Relaxed structures: Hf5S2Se8

The amount of Sb in Hf5S2Se8 was varied, by putting it in place of one Se atom (site 2 of 8) in cells of 45 and 15 atoms. In each cell the atoms and the lattice relaxed.

Hf5S2Se8 (P3m1), relaxed in PBE+D3(BJ) (GPAW):
{"group": "P3m1", "cell": {"a": 3.7, "c": 30.092}, "sites": [["Hf", "1b", "1/3", "2/3", 0.1946], ["Hf", "1b", "1/3", "2/3", 0.3982], ["Hf", "1b", "1/3", "2/3", 0.6007], ["Hf", "1b", "1/3", "2/3", 0.8031], ["Hf", "1b", "1/3", "2/3", 0.9983], ["S", "1a", 0, 0, 0.1484], ["S", "1a", 0, 0, 0.9522], ["Se", "1a", 0, 0, 0.3452], ["Se", "1a", 0, 0, 0.5477], ["Se", "1a", 0, 0, 0.7501], ["Se", "1c", "2/3", "1/3", 0.0521], ["Se", "1c", "2/3", "1/3", 0.2484], ["Se", "1c", "2/3", "1/3", 0.4512], ["Se", "1c", "2/3", "1/3", 0.6537], ["Se", "1c", "2/3", "1/3", 0.8561]]}

Sb substituting for Se (site 2 of 8) in Hf5S2Se8 (P3m1), 4.17% Sb, relaxed in PBE+D3(BJ) (GPAW):
{"group": "P31m", "cell": {"a": 6.391, "c": 30.107}, "sites": [["Hf", "3c", 0, 0.3332, 0.1941], ["Hf", "3c", 0, 0.3333, 0.9982], ["Hf", "3c", 0, 0.3333, 0.8032], ["Hf", "3c", 0, 0.3333, 0.601], ["Hf", "3c", 0, 0.3364, 0.3998], ["S", "1a", 0, 0, 0.1478], ["S", "1a", 0, 0, 0.9519], ["S", "2b", "1/3", "2/3", 0.1479], ["S", "2b", "1/3", "2/3", 0.9519], ["Sb", "1a", 0, 0, 0.3361], ["Se", "1a", 0, 0, 0.5479], ["Se", "1a", 0, 0, 0.75], ["Se", "2b", "1/3", "2/3", 0.3455], ["Se", "2b", "1/3", "2/3", 0.5479], ["Se", "2b", "1/3", "2/3", 0.75], ["Se", "3c", 0, 0.6666, 0.0521], ["Se", "3c", 0, 0.6667, 0.8563], ["Se", "3c", 0, 0.6667, 0.6542], ["Se", "3c", 0, 0.6676, 0.4528], ["Se", "3c", 0, 0.6682, 0.2483]]}

Sb substituting for Se (site 2 of 8) in Hf5S2Se8 (P3m1), 12.5% Sb, spin-polarized, relaxed in PBE+D3(BJ) (GPAW):
15
Lattice="3.6646 0 0 -1.8323 3.1737 0 0 0 30.7226" pbc="T T T"
Se 1.832 1.058 1.505
S 0 0 4.388
Hf 0 2.116 5.793
Se 1.832 1.058 7.435
Sb 0 0 10.379
Hf 0 2.116 12.529
Se 1.832 1.058 14.096
Se 0 0 16.979
Hf 0 2.116 18.593
Se 1.832 1.058 20.2
Se 0 0 23.09
Hf 0 2.116 24.701
Se 1.832 1.058 26.31
S 0 0 29.188
Hf 0 2.116 30.595
